Relaxed structures: Ti2Si

Superlattices of Ti2Si and Zr2Si were built with (110) interfaces. Each has n planes of Ti and then n of Zr, and n was varied. Each stands free: its atoms and lattice relaxed, so the two kinds of layer share one in-plane lattice. The two pure crystals are given unstrained, in the same structure.

Ti2Si (P4/nmm), relaxed in r2SCAN (our DFT code):
{"group": "P4/nmm", "origin": 2, "cell": {"a": 3.649, "c": 7.058}, "sites": [["Si", "2c", 0.25, 0.25, 0.2728], ["Ti", "2a", 0.25, 0.75, 0], ["Ti", "2c", 0.25, 0.25, 0.6418]]}

Ti2Si (P4/nmm), relaxed in PBEsol (our DFT code):
{"group": "P4/nmm", "origin": 2, "cell": {"a": 3.606, "c": 7.05}, "sites": [["Si", "2c", 0.25, 0.25, 0.2731], ["Ti", "2a", 0.25, 0.75, 0], ["Ti", "2c", 0.25, 0.25, 0.6401]]}

Ti2Si (P4/nmm), relaxed in HSE06 (our DFT code):
{"group": "P4/nmm", "origin": 2, "cell": {"a": 3.649, "c": 7.002}, "sites": [["Si", "2c", 0.25, 0.25, 0.2726], ["Ti", "2a", 0.25, 0.75, 0], ["Ti", "2c", 0.25, 0.25, 0.6429]]}

ZrTiSi (P4/nmm), 1 + 1 superlattice, relaxed in r2SCAN (our DFT code):
{"group": "P4/nmm", "origin": 2, "cell": {"a": 3.827, "c": 7.334}, "sites": [["Si", "2c", 0.25, 0.25, 0.7124], ["Ti", "2c", 0.25, 0.25, 0.3614], ["Zr", "2a", 0.25, 0.75, 0]]}

ZrTiSi (P4/nmm), 1 + 1 superlattice, relaxed in PBEsol (our DFT code):
{"group": "P4/nmm", "origin": 2, "cell": {"a": 3.779, "c": 7.304}, "sites": [["Si", "2c", 0.25, 0.25, 0.7124], ["Ti", "2c", 0.25, 0.25, 0.3623], ["Zr", "2a", 0.25, 0.75, 0]]}

ZrTiSi (P4/nmm), 1 + 1 superlattice, relaxed in HSE06 (our DFT code):
{"group": "P4/nmm", "origin": 2, "cell": {"a": 3.816, "c": 7.298}, "sites": [["Si", "2c", 0.25, 0.25, 0.7131], ["Ti", "2c", 0.25, 0.25, 0.362], ["Zr", "2a", 0.25, 0.75, 0]]}

ZrTiSi (P4/nmm), 1 + 1 superlattice, relaxed in LDA (CP2K):
{"group": "P4/nmm", "origin": 2, "cell": {"a": 3.742, "c": 7.262}, "sites": [["Si", "2c", 0.25, 0.25, 0.7109], ["Ti", "2c", 0.25, 0.25, 0.3626], ["Zr", "2a", 0.25, 0.75, 0]]}

ZrTiSi (Pma2), 2 + 2 superlattice, relaxed in PBEsol (our DFT code):
{"group": "Pma2", "cell": {"a": 5.328, "b": 7.338, "c": 5.297}, "sites": [["Si", "2c", 0.25, 0.2771, 0.2602], ["Si", "2c", 0.25, 0.7323, 0.7357], ["Ti", "2a", 0, 0, 0.4992], ["Ti", "2c", 0.25, 0.6401, 0.2469], ["Zr", "2a", 0, 0, 0.0035], ["Zr", "2c", 0.25, 0.3643, 0.7544]]}

ZrTiSi (Pma2), 2 + 2 superlattice, relaxed in HSE06 (our DFT code):
{"group": "Pma2", "cell": {"a": 5.425, "b": 7.322, "c": 5.317}, "sites": [["Si", "2c", 0.25, 0.2759, 0.2592], ["Si", "2c", 0.25, 0.7332, 0.7367], ["Ti", "2a", 0, 0, 0.4991], ["Ti", "2c", 0.25, 0.6418, 0.2488], ["Zr", "2a", 0, 0, 0.0033], ["Zr", "2c", 0.25, 0.3629, 0.7529]]}

Zr2Si (P4/nmm), relaxed in r2SCAN (our DFT code):
{"group": "P4/nmm", "origin": 2, "cell": {"a": 3.922, "c": 7.656}, "sites": [["Si", "2c", 0.25, 0.25, 0.2732], ["Zr", "2a", 0.25, 0.75, 0], ["Zr", "2c", 0.25, 0.25, 0.6371]]}

Zr2Si (P4/nmm), relaxed in PBEsol (our DFT code):
{"group": "P4/nmm", "origin": 2, "cell": {"a": 3.874, "c": 7.607}, "sites": [["Si", "2c", 0.25, 0.25, 0.2738], ["Zr", "2a", 0.25, 0.75, 0], ["Zr", "2c", 0.25, 0.25, 0.6364]]}

Zr2Si (P4/nmm), relaxed in HSE06 (our DFT code):
{"group": "P4/nmm", "origin": 2, "cell": {"a": 3.914, "c": 7.627}, "sites": [["Si", "2c", 0.25, 0.25, 0.2723], ["Zr", "2a", 0.25, 0.75, 0], ["Zr", "2c", 0.25, 0.25, 0.6372]]}

Zr2Si (P4/nmm), relaxed in LDA (CP2K):
{"group": "P4/nmm", "origin": 2, "cell": {"a": 3.84, "c": 7.564}, "sites": [["Si", "2c", 0.25, 0.25, 0.2748], ["Zr", "2a", 0.25, 0.75, 0], ["Zr", "2c", 0.25, 0.25, 0.6361]]}
